Monoclinic Cs3RbGa4H4 from first principles

Cs3RbGa4H4 was modelled from KGaH (R-3m) by replacing 25% of the K by Rb in an ordered pattern, then replacing K by Cs.

How was it computed?
VASP relaxed the cell in r2SCAN, with PBE PAW potentials (H, Ga_d, Rb_sv, Cs_sv), a 520 eV cutoff, Gaussian smearing of 0.1 eV. A copy was also relaxed with PBEsol (VASP) and the machine-learned potential SevenNet-0.

Computing times, on virtual CPUs of a shared Intel Xeon server
Method | k-points | One run
r2SCAN (VASP) | 6×4×4 | not given
r2SCAN (GPAW) | 6×4×4 | 3.2 min on 8 CPUs
PBEsol (VASP) | 6×4×4 | not given
r2SCAN+D3(BJ) (GPAW) | 6×4×4 | 4.5 min on 8 CPUs
v2-sregTM (VASP) | 6×4×4 | not given
HSE06 (VASP) | 4×3×2 | not given
SevenNet-0 | n/a | under 1 s on 1 CPU
One run is the wall time to compute the 12-atom cell from scratch, at fixed geometry with those k-points, plus any analysis of its bands, orbitals and charges, which differs between methods.

An atom moved by 1.2 Å as the cell relaxed, so its bonds may not be those that it was built with. The cell's proportions changed by 58% as it relaxed. The density of states is a broadened average over interpolated bands, and can be 20% or more from the value at the Fermi level itself.

Where are the atoms?
The crystal is monoclinic (Pm). Its primitive cell in POSCAR format:
Cs3RbGa4H4
1.0
-4.6391 0 0
0 -2.6808 11.2571
0 8.0102 -0.0236
H Rb Cs Ga
4 1 3 4
Direct
0.5 0.8383 0.7791
0 0.8331 0.2755
0 0.1693 0.7175
0.5 0.1675 0.2307
0.5 0.2184 0.5751
0 0.2405 0.0821
0 0.763 0.9167
0.5 0.7627 0.4209
0.5 0.9864 0.829
0 0.9817 0.3263
0 0.0202 0.673
0.5 0.0189 0.1741

What is known of its stability?
At 0 K, SevenNet-0 finds almost no stiffness against one strain.

What does the calculation predict?
Formation energy (eV/atom): r2SCAN gives −0.220, PBEsol gives −0.186, SevenNet-0 gives −0.302
Volume per atom (Å³): r2SCAN gives 34.84, PBEsol gives 32.72, SevenNet-0 gives 37.27
Density of states within 0.4 eV of E_F (states/eV per atom): r2SCAN gives 0.24, PBEsol gives 0.25

It has no band gap in r2SCAN, and the states at the Fermi level are mainly Ga p. Local-orbital PBEsol in the program SIESTA has no result, as it relaxes the crystal to another structure.